Relaxed structures: PdNiGe2

Biaxial strain was applied to PdNiGe2 in the (001) plane. Positive strain is tensile. Indices refer to the conventional cell of the ordered crystal (Pmn21). The atoms and the rest of the lattice relaxed, so that the only stress is the imposed one.

PdNiGe2 (Pmn21), -0.75% biaxial strain in the (001) plane, relaxed in PBEsol (VASP):
{"group": "Pmn2_1", "cell": {"a": 3.483, "b": 5.499, "c": 6.038}, "sites": [["Ge", "2a", 0, 0.4243, 0.0858], ["Ge", "2a", 0, 0.943, 0.4166], ["Ni", "2a", 0, 0.753, 0.8102], ["Pd", "2a", 0, 0.2608, 0.6873]]}

PdNiGe2 (Pmn21), +0.75% biaxial strain in the (001) plane, relaxed in PBEsol (VASP):
{"group": "Pmn2_1", "cell": {"a": 3.536, "b": 5.582, "c": 5.938}, "sites": [["Ge", "2a", 0, 0.4262, 0.0894], ["Ge", "2a", 0, 0.9419, 0.4146], ["Ni", "2a", 0, 0.7529, 0.8098], ["Pd", "2a", 0, 0.261, 0.6862]]}

PdNiGe2 (Pmn21), +1.5% biaxial strain in the (001) plane, relaxed in PBEsol (VASP):
{"group": "Pmn2_1", "cell": {"a": 3.562, "b": 5.624, "c": 5.889}, "sites": [["Ge", "2a", 0, 0.4272, 0.0913], ["Ge", "2a", 0, 0.9415, 0.4135], ["Ni", "2a", 0, 0.7528, 0.8095], ["Pd", "2a", 0, 0.2612, 0.6856]]}

PdNiGe2 (Pmn21), +1.5% biaxial strain in the (001) plane, other dimensions held, relaxed in PBEsol (VASP):
{"group": "Pmn2_1", "cell": {"a": 3.562, "b": 5.624, "c": 5.988}, "sites": [["Ge", "2a", 0, 0.428, 0.0892], ["Ge", "2a", 0, 0.9436, 0.4144], ["Ni", "2a", 0, 0.7515, 0.8089], ["Pd", "2a", 0, 0.2598, 0.6875]]}
